Relaxed structures: TaNbP2

One point defect at a time was put into strained TaNbP2: P vacancy (next to 4 Nb and 2 Ta); Ta-on-Nb antisite; Nb-on-Ta antisite. The perfect cell has 36 atoms. Its lattice was held, and the atoms relaxed.

TaNbP2 (Imm2), under -2% of biaxial strain in the (001) plane ({001} on the underlying tetragonal axes), relaxed in PBE (VASP):
{"group": "Imm2", "cell": {"a": 3.265, "b": 3.28, "c": 11.664}, "sites": [["Nb", "2b", 0, 0.5, 0.7492], ["P", "2a", 0, 0, 0.0837], ["P", "2b", 0, 0.5, 0.3337], ["Ta", "2a", 0, 0, 0.4987]]}

A neutral P vacancy (next to 4 Nb and 2 Ta) in TaNbP2 (Imm2), under -2% of biaxial strain in the (001) plane ({001} on the underlying tetragonal axes), 36-atom cell, relaxed in PBE (VASP):
{"group": "Imm2", "cell": {"a": 9.795, "b": 9.839, "c": 11.664}, "sites": [["Nb", "2a", 0, 0, 0.9174], ["Nb", "4c", 0.1656, 0.5, 0.4166], ["Nb", "4d", 0, 0.3344, 0.9175], ["Nb", "8e", 0.1664, 0.1649, 0.4178], ["P", "2b", 0, 0.5, 0.5823], ["P", "4c", 0.164, 0, 0.0848], ["P", "4c", 0.1697, 0.5, 0.8327], ["P", "4d", 0, 0.1647, 0.5824], ["P", "4d", 0, 0.3292, 0.3324], ["P", "8e", 0.167, 0.3327, 0.0821], ["P", "8e", 0.1675, 0.1677, 0.8338], ["Ta", "2b", 0, 0.5, 0.1687], ["Ta", "4c", 0.1671, 0, 0.6693], ["Ta", "4d", 0, 0.167, 0.1666], ["Ta", "8e", 0.1666, 0.3337, 0.6679]]}

A neutral Ta-on-Nb antisite in TaNbP2 (Imm2), under -2% of biaxial strain in the (001) plane ({001} on the underlying tetragonal axes), 36-atom cell, relaxed in PBE (VASP):
{"group": "Imm2", "cell": {"a": 9.795, "b": 9.839, "c": 11.664}, "sites": [["Nb", "4c", 0.1664, 0, 0.7508], ["Nb", "4d", 0, 0.167, 0.2511], ["Nb", "8e", 0.1667, 0.3334, 0.7508], ["P", "2a", 0, 0, 0.9164], ["P", "2b", 0, 0.5, 0.6661], ["P", "4c", 0.1665, 0, 0.1665], ["P", "4c", 0.1668, 0.5, 0.4162], ["P", "4d", 0, 0.1668, 0.6662], ["P", "4d", 0, 0.3332, 0.9162], ["P", "8e", 0.1668, 0.1665, 0.4163], ["P", "8e", 0.1669, 0.3333, 0.1663], ["Ta", "2a", 0, 0, 0.5013], ["Ta", "2b", 0, 0.5, 0.2508], ["Ta", "4c", 0.1663, 0.5, 0.0013], ["Ta", "4d", 0, 0.3332, 0.5011], ["Ta", "8e", 0.1667, 0.1667, 0.0014]]}

A neutral Nb-on-Ta antisite in TaNbP2 (Imm2), under -2% of biaxial strain in the (001) plane ({001} on the underlying tetragonal axes), 36-atom cell, relaxed in PBE (VASP):
{"group": "Imm2", "cell": {"a": 9.795, "b": 9.839, "c": 11.664}, "sites": [["Nb", "2a", 0, 0, 0.9175], ["Nb", "2b", 0, 0.5, 0.168], ["Nb", "4c", 0.1665, 0.5, 0.4177], ["Nb", "4d", 0, 0.3331, 0.9175], ["Nb", "8e", 0.1667, 0.1667, 0.4174], ["P", "2a", 0, 0, 0.3329], ["P", "2b", 0, 0.5, 0.5832], ["P", "4c", 0.1665, 0.5, 0.8331], ["P", "4c", 0.1666, 0, 0.0831], ["P", "4d", 0, 0.1669, 0.5828], ["P", "4d", 0, 0.3334, 0.3331], ["P", "8e", 0.1667, 0.3336, 0.083], ["P", "8e", 0.1668, 0.1665, 0.8329], ["Ta", "4c", 0.1663, 0, 0.6677], ["Ta", "4d", 0, 0.1669, 0.168], ["Ta", "8e", 0.1668, 0.3333, 0.668]]}
